Relaxed structures: MgB2

A uniaxial stress strained MgB2 along [0001]. Positive strain is tensile. The atoms and the rest of the lattice relaxed, so that the only stress is the imposed one.

MgB2 (P6/mmm), relaxed in vdW-DF-cx (SIESTA):
{"group": "P6/mmm", "cell": {"a": 3.099, "c": 3.517}, "sites": [["B", "2d", "1/3", "2/3", 0.5], ["Mg", "1a", 0, 0, 0]]}

MgB2 (P6/mmm), -1.6% uniaxial strain along [0001], relaxed in PBEsol (our DFT code):
{"group": "P6/mmm", "cell": {"a": 3.068, "c": 3.436}, "sites": [["B", "2d", "1/3", "2/3", 0.5], ["Mg", "1a", 0, 0, 0]]}

MgB2 (P6/mmm), -1.6% uniaxial strain along [0001], relaxed in PBE (VASP):
{"group": "P6/mmm", "cell": {"a": 3.079, "c": 3.457}, "sites": [["B", "2d", "1/3", "2/3", 0.5], ["Mg", "1a", 0, 0, 0]]}

MgB2 (P6/mmm), -1.6% uniaxial strain along [0001], relaxed in r2SCAN (our DFT code):
{"group": "P6/mmm", "cell": {"a": 3.073, "c": 3.45}, "sites": [["B", "2d", "1/3", "2/3", 0.5], ["Mg", "1a", 0, 0, 0]]}

MgB2 (P6/mmm), -1.6% uniaxial strain along [0001], relaxed in vdW-DF-cx (SIESTA):
{"group": "P6/mmm", "cell": {"a": 3.102, "c": 3.461}, "sites": [["B", "2d", "1/3", "2/3", 0.5], ["Mg", "1a", 0, 0, 0]]}

MgB2 (P6/mmm), -0.8% uniaxial strain along [0001], relaxed in PBEsol (our DFT code):
{"group": "P6/mmm", "cell": {"a": 3.067, "c": 3.464}, "sites": [["B", "2d", "1/3", "2/3", 0.5], ["Mg", "1a", 0, 0, 0]]}

MgB2 (P6/mmm), -0.8% uniaxial strain along [0001], relaxed in PBE (VASP):
{"group": "P6/mmm", "cell": {"a": 3.077, "c": 3.485}, "sites": [["B", "2d", "1/3", "2/3", 0.5], ["Mg", "1a", 0, 0, 0]]}

MgB2 (P6/mmm), -0.8% uniaxial strain along [0001], relaxed in r2SCAN (our DFT code):
{"group": "P6/mmm", "cell": {"a": 3.072, "c": 3.478}, "sites": [["B", "2d", "1/3", "2/3", 0.5], ["Mg", "1a", 0, 0, 0]]}

MgB2 (P6/mmm), -0.8% uniaxial strain along [0001], relaxed in vdW-DF-cx (SIESTA):
{"group": "P6/mmm", "cell": {"a": 3.1, "c": 3.489}, "sites": [["B", "2d", "1/3", "2/3", 0.5], ["Mg", "1a", 0, 0, 0]]}

MgB2 (P6/mmm), +0.8% uniaxial strain along [0001], relaxed in PBEsol (our DFT code):
{"group": "P6/mmm", "cell": {"a": 3.064, "c": 3.52}, "sites": [["B", "2d", "1/3", "2/3", 0.5], ["Mg", "1a", 0, 0, 0]]}

MgB2 (P6/mmm), +0.8% uniaxial strain along [0001], relaxed in PBE (VASP):
{"group": "P6/mmm", "cell": {"a": 3.074, "c": 3.541}, "sites": [["B", "2d", "1/3", "2/3", 0.5], ["Mg", "1a", 0, 0, 0]]}

MgB2 (P6/mmm), +0.8% uniaxial strain along [0001], relaxed in r2SCAN (our DFT code):
{"group": "P6/mmm", "cell": {"a": 3.068, "c": 3.534}, "sites": [["B", "2d", "1/3", "2/3", 0.5], ["Mg", "1a", 0, 0, 0]]}

MgB2 (P6/mmm), +0.8% uniaxial strain along [0001], relaxed in vdW-DF-cx (SIESTA):
{"group": "P6/mmm", "cell": {"a": 3.097, "c": 3.545}, "sites": [["B", "2d", "1/3", "2/3", 0.5], ["Mg", "1a", 0, 0, 0]]}

MgB2 (P6/mmm), +1.6% uniaxial strain along [0001], relaxed in PBEsol (our DFT code):
{"group": "P6/mmm", "cell": {"a": 3.062, "c": 3.547}, "sites": [["B", "2d", "1/3", "2/3", 0.5], ["Mg", "1a", 0, 0, 0]]}

MgB2 (P6/mmm), +1.6% uniaxial strain along [0001], relaxed in PBE (VASP):
{"group": "P6/mmm", "cell": {"a": 3.072, "c": 3.569}, "sites": [["B", "2d", "1/3", "2/3", 0.5], ["Mg", "1a", 0, 0, 0]]}

MgB2 (P6/mmm), +1.6% uniaxial strain along [0001], relaxed in r2SCAN (our DFT code):
{"group": "P6/mmm", "cell": {"a": 3.066, "c": 3.562}, "sites": [["B", "2d", "1/3", "2/3", 0.5], ["Mg", "1a", 0, 0, 0]]}

MgB2 (P6/mmm), +1.6% uniaxial strain along [0001], relaxed in vdW-DF-cx (SIESTA):
{"group": "P6/mmm", "cell": {"a": 3.095, "c": 3.573}, "sites": [["B", "2d", "1/3", "2/3", 0.5], ["Mg", "1a", 0, 0, 0]]}

MgB2 (P6/mmm), +1.6% uniaxial strain along [0001], other dimensions held, relaxed in PBEsol (our DFT code):
{"group": "P6/mmm", "cell": {"a": 3.066, "c": 3.547}, "sites": [["B", "2d", "1/3", "2/3", 0.5], ["Mg", "1a", 0, 0, 0]]}

MgB2 (P6/mmm), +1.6% uniaxial strain along [0001], other dimensions held, relaxed in PBE (VASP):
{"group": "P6/mmm", "cell": {"a": 3.076, "c": 3.569}, "sites": [["B", "2d", "1/3", "2/3", 0.5], ["Mg", "1a", 0, 0, 0]]}

MgB2 (P6/mmm), +1.6% uniaxial strain along [0001], other dimensions held, relaxed in r2SCAN (our DFT code):
{"group": "P6/mmm", "cell": {"a": 3.07, "c": 3.562}, "sites": [["B", "2d", "1/3", "2/3", 0.5], ["Mg", "1a", 0, 0, 0]]}

MgB2 (P6/mmm), +1.6% uniaxial strain along [0001], other dimensions held, relaxed in vdW-DF-cx (SIESTA):
{"group": "P6/mmm", "cell": {"a": 3.099, "c": 3.573}, "sites": [["B", "2d", "1/3", "2/3", 0.5], ["Mg", "1a", 0, 0, 0]]}
